Relaxed structures: AlBiS2

In AlBiS2, every Bi atom was replaced by P or As. Each began in the structure of AlBiS2, and the atoms and the lattice relaxed within its symmetry.

AlBiS2 (P2/c), relaxed in PBEsol (VASP):
{"group": "P2/c", "cell": {"a": 8.408, "b": 3.504, "c": 6.035, "beta": 104.06}, "sites": [["Al", "2f", 0.5, 0.2498, 0.75], ["Bi", "2e", 0, 0.2404, 0.25], ["S", "4g", 0.3401, 0.2496, 0.3622]]}

AlBiS2 (P2/c), relaxed in OFR2 (VASP):
{"group": "P2/c", "cell": {"a": 8.398, "b": 3.502, "c": 6.052, "beta": 103.81}, "sites": [["Al", "2f", 0.5, 0.2495, 0.75], ["Bi", "2e", 0, 0.2133, 0.25], ["S", "4g", 0.3407, 0.2481, 0.3637]]}

AlPS2 (P2/c), unstable to distortion according to a learned potential, relaxed in r2SCAN (GPAW):
{"group": "P2/c", "cell": {"a": 7.716, "b": 3.43, "c": 5.876, "beta": 105.08}, "sites": [["Al", "2f", 0.5, 0.2552, 0.75], ["P", "2e", 0, 0.1517, 0.25], ["S", "4g", 0.3204, 0.2382, 0.3553]]}

AlPS2 (P2/c), unstable to distortion according to a learned potential, relaxed in OFR2 (VASP):
{"group": "P2/c", "cell": {"a": 7.713, "b": 3.405, "c": 5.839, "beta": 105.1}, "sites": [["Al", "2f", 0.5, 0.2569, 0.75], ["P", "2e", 0, 0.1512, 0.25], ["S", "4g", 0.3201, 0.2376, 0.3547]]}

AlAsS2 (P2/c), unstable to distortion according to a learned potential, relaxed in r2SCAN (GPAW):
{"group": "P2/c", "cell": {"a": 7.934, "b": 3.432, "c": 5.927, "beta": 104.63}, "sites": [["Al", "2f", 0.5, 0.2533, 0.75], ["As", "2e", 0, 0.1563, 0.25], ["S", "4g", 0.3269, 0.2403, 0.3584]]}

AlAsS2 (P2/c), unstable to distortion according to a learned potential, relaxed in OFR2 (VASP):
{"group": "P2/c", "cell": {"a": 7.913, "b": 3.406, "c": 5.886, "beta": 104.6}, "sites": [["Al", "2f", 0.5, 0.2546, 0.75], ["As", "2e", 0, 0.1561, 0.25], ["S", "4g", 0.3262, 0.24, 0.358]]}
